Relaxed structures: LiLaPtSn

In LiLaPtSn, one Pt atom in 8 was replaced by Pd, Ag or Au. All runs used one cell of 32 atoms, in which the atoms and the lattice relaxed.

LiLaPtSn (F-43m), relaxed in SOGGA11 (VASP):
{"group": "F-43m", "cell": {"a": 6.865}, "sites": [["La", "4d", 0.25, 0.25, 0.75], ["Li", "4a", 0, 0, 0], ["Pt", "4b", 0, 0, 0.5], ["Sn", "4c", 0.25, 0.25, 0.25]]}

LiLaPtSn (F-43m), relaxed in r2SCAN+SOC (our DFT code):
{"group": "F-43m", "cell": {"a": 6.941}, "sites": [["La", "4d", 0.25, 0.25, 0.75], ["Li", "4a", 0, 0, 0], ["Pt", "4b", 0, 0, 0.5], ["Sn", "4c", 0.25, 0.25, 0.25]]}

LiLaPtSn (F-43m), relaxed in CAM-B3LYP (our DFT code):
{"group": "F-43m", "cell": {"a": 6.955}, "sites": [["La", "4d", 0.25, 0.25, 0.75], ["Li", "4a", 0, 0, 0], ["Pt", "4b", 0, 0, 0.5], ["Sn", "4c", 0.25, 0.25, 0.25]]}

LiLaPtSn (F-43m), relaxed in HSE06 (our DFT code):
{"group": "F-43m", "cell": {"a": 6.924}, "sites": [["La", "4d", 0.25, 0.25, 0.75], ["Li", "4a", 0, 0, 0], ["Pt", "4b", 0, 0, 0.5], ["Sn", "4c", 0.25, 0.25, 0.25]]}

Pd substituting for Pt in LiLaPtSn (F-43m), 1 in 8, relaxed in r2SCAN (our DFT code):
{"group": "F-43m", "cell": {"a": 13.896}, "sites": [["La", "16e", 0.1248, 0.1248, 0.1248], ["La", "16e", 0.1251, 0.1251, 0.6251], ["Li", "4a", 0, 0, 0], ["Li", "4b", 0, 0, 0.5], ["Li", "24g", 0.0005, 0.25, 0.25], ["Pd", "4d", 0.25, 0.25, 0.75], ["Pt", "4c", 0.25, 0.25, 0.25], ["Pt", "24f", 0, 0, 0.2516], ["Sn", "16e", 0.1249, 0.1249, 0.8751], ["Sn", "16e", 0.125, 0.125, 0.375]]}

Pd substituting for Pt in LiLaPtSn (F-43m), 1 in 8, relaxed in PBEsol (our DFT code):
{"group": "F-43m", "cell": {"a": 13.749}, "sites": [["La", "16e", 0.1248, 0.1248, 0.1248], ["La", "16e", 0.1252, 0.1252, 0.6252], ["Li", "4a", 0, 0, 0], ["Li", "4b", 0, 0, 0.5], ["Li", "24g", 0.0007, 0.25, 0.25], ["Pd", "4d", 0.25, 0.25, 0.75], ["Pt", "4c", 0.25, 0.25, 0.25], ["Pt", "24f", 0, 0, 0.2511], ["Sn", "16e", 0.125, 0.125, 0.375], ["Sn", "16e", 0.125, 0.125, 0.875]]}

Pd substituting for Pt in LiLaPtSn (F-43m), 1 in 8, relaxed in r2SCAN+SOC (our DFT code):
{"group": "F-43m", "cell": {"a": 13.886}, "sites": [["La", "16e", 0.1248, 0.1248, 0.1248], ["La", "16e", 0.1252, 0.1252, 0.6252], ["Li", "4a", 0, 0, 0], ["Li", "4b", 0, 0, 0.5], ["Li", "24g", 0.0005, 0.25, 0.25], ["Pd", "4d", 0.25, 0.25, 0.75], ["Pt", "4c", 0.25, 0.25, 0.25], ["Pt", "24f", 0, 0, 0.2516], ["Sn", "16e", 0.1248, 0.1248, 0.8752], ["Sn", "16e", 0.125, 0.125, 0.375]]}

Pd substituting for Pt in LiLaPtSn (F-43m), 1 in 8, relaxed in CAM-B3LYP (our DFT code):
{"group": "F-43m", "cell": {"a": 13.915}, "sites": [["La", "16e", 0.1247, 0.1247, 0.1247], ["La", "16e", 0.1253, 0.1253, 0.6253], ["Li", "4a", 0, 0, 0], ["Li", "4b", 0, 0, 0.5], ["Li", "24g", 0.0011, 0.25, 0.25], ["Pd", "4d", 0.25, 0.25, 0.75], ["Pt", "4c", 0.25, 0.25, 0.25], ["Pt", "24f", 0, 0, 0.2517], ["Sn", "16e", 0.1246, 0.1246, 0.8754], ["Sn", "16e", 0.1249, 0.1249, 0.3751]]}

Pd substituting for Pt in LiLaPtSn (F-43m), 1 in 8, relaxed in HSE06 (our DFT code):
{"group": "F-43m", "cell": {"a": 13.853}, "sites": [["La", "16e", 0.1248, 0.1248, 0.1248], ["La", "16e", 0.1252, 0.1252, 0.6252], ["Li", "4a", 0, 0, 0], ["Li", "4b", 0, 0, 0.5], ["Li", "24g", 0.0008, 0.25, 0.25], ["Pd", "4d", 0.25, 0.25, 0.75], ["Pt", "4c", 0.25, 0.25, 0.25], ["Pt", "24f", 0, 0, 0.2514], ["Sn", "16e", 0.1248, 0.1248, 0.8752], ["Sn", "16e", 0.1249, 0.1249, 0.3751]]}

Ag substituting for Pt in LiLaPtSn (F-43m), 1 in 8, relaxed in r2SCAN (our DFT code):
{"group": "F-43m", "cell": {"a": 13.943}, "sites": [["Ag", "4d", 0.25, 0.25, 0.75], ["La", "16e", 0.1235, 0.1235, 0.6235], ["La", "16e", 0.1247, 0.1247, 0.1247], ["Li", "4a", 0, 0, 0], ["Li", "4b", 0, 0, 0.5], ["Li", "24g", 0.0018, 0.25, 0.25], ["Pt", "4c", 0.25, 0.25, 0.25], ["Pt", "24f", 0, 0, 0.2534], ["Sn", "16e", 0.1239, 0.1239, 0.8761], ["Sn", "16e", 0.1257, 0.1257, 0.3743]]}

Ag substituting for Pt in LiLaPtSn (F-43m), 1 in 8, relaxed in PBEsol (our DFT code):
{"group": "F-43m", "cell": {"a": 13.793}, "sites": [["Ag", "4d", 0.25, 0.25, 0.75], ["La", "16e", 0.1237, 0.1237, 0.6237], ["La", "16e", 0.1248, 0.1248, 0.1248], ["Li", "4a", 0, 0, 0], ["Li", "4b", 0, 0, 0.5], ["Li", "24g", 0.0019, 0.25, 0.25], ["Pt", "4c", 0.25, 0.25, 0.25], ["Pt", "24f", 0, 0, 0.2522], ["Sn", "16e", 0.1239, 0.1239, 0.8761], ["Sn", "16e", 0.1256, 0.1256, 0.3744]]}

Ag substituting for Pt in LiLaPtSn (F-43m), 1 in 8, relaxed in r2SCAN+SOC (our DFT code):
{"group": "F-43m", "cell": {"a": 13.932}, "sites": [["Ag", "4d", 0.25, 0.25, 0.75], ["La", "16e", 0.1236, 0.1236, 0.6236], ["La", "16e", 0.1247, 0.1247, 0.1247], ["Li", "4a", 0, 0, 0], ["Li", "4b", 0, 0, 0.5], ["Li", "24g", 0.0019, 0.25, 0.25], ["Pt", "4c", 0.25, 0.25, 0.25], ["Pt", "24f", 0, 0, 0.2532], ["Sn", "16e", 0.1238, 0.1238, 0.8762], ["Sn", "16e", 0.1257, 0.1257, 0.3743]]}

Au substituting for Pt in LiLaPtSn (F-43m), 1 in 8, relaxed in r2SCAN (our DFT code):
{"group": "F-43m", "cell": {"a": 13.94}, "sites": [["Au", "4d", 0.25, 0.25, 0.75], ["La", "16e", 0.1241, 0.1241, 0.6241], ["La", "16e", 0.125, 0.125, 0.125], ["Li", "4a", 0, 0, 0], ["Li", "4b", 0, 0, 0.5], ["Li", "24g", 0.002, 0.25, 0.25], ["Pt", "4c", 0.25, 0.25, 0.25], ["Pt", "24f", 0, 0, 0.2523], ["Sn", "16e", 0.1231, 0.1231, 0.8769], ["Sn", "16e", 0.1253, 0.1253, 0.3747]]}

Au substituting for Pt in LiLaPtSn (F-43m), 1 in 8, relaxed in PBEsol (our DFT code):
{"group": "F-43m", "cell": {"a": 13.792}, "sites": [["Au", "4d", 0.25, 0.25, 0.75], ["La", "16e", 0.1241, 0.1241, 0.6241], ["La", "16e", 0.125, 0.125, 0.125], ["Li", "4a", 0, 0, 0], ["Li", "4b", 0, 0, 0.5], ["Li", "24g", 0.0019, 0.25, 0.25], ["Pt", "4c", 0.25, 0.25, 0.25], ["Pt", "24f", 0, 0, 0.2515], ["Sn", "16e", 0.1232, 0.1232, 0.8768], ["Sn", "16e", 0.1253, 0.1253, 0.3747]]}

Au substituting for Pt in LiLaPtSn (F-43m), 1 in 8, relaxed in SOGGA11 (VASP):
{"group": "F-43m", "cell": {"a": 13.802}, "sites": [["Au", "4d", 0.25, 0.25, 0.75], ["La", "16e", 0.1247, 0.1247, 0.6247], ["La", "16e", 0.125, 0.125, 0.125], ["Li", "4a", 0, 0, 0], ["Li", "4b", 0, 0, 0.5], ["Li", "24g", 0.004, 0.25, 0.25], ["Pt", "4c", 0.25, 0.25, 0.25], ["Pt", "24f", 0, 0, 0.2516], ["Sn", "16e", 0.1232, 0.1232, 0.8768], ["Sn", "16e", 0.1251, 0.1251, 0.3749]]}

Au substituting for Pt in LiLaPtSn (F-43m), 1 in 8, relaxed in r2SCAN+SOC (our DFT code):
{"group": "F-43m", "cell": {"a": 13.927}, "sites": [["Au", "4d", 0.25, 0.25, 0.75], ["La", "16e", 0.1241, 0.1241, 0.6241], ["La", "16e", 0.125, 0.125, 0.125], ["Li", "4a", 0, 0, 0], ["Li", "4b", 0, 0, 0.5], ["Li", "24g", 0.002, 0.25, 0.25], ["Pt", "4c", 0.25, 0.25, 0.25], ["Pt", "24f", 0, 0, 0.252], ["Sn", "16e", 0.1231, 0.1231, 0.8769], ["Sn", "16e", 0.1253, 0.1253, 0.3747]]}
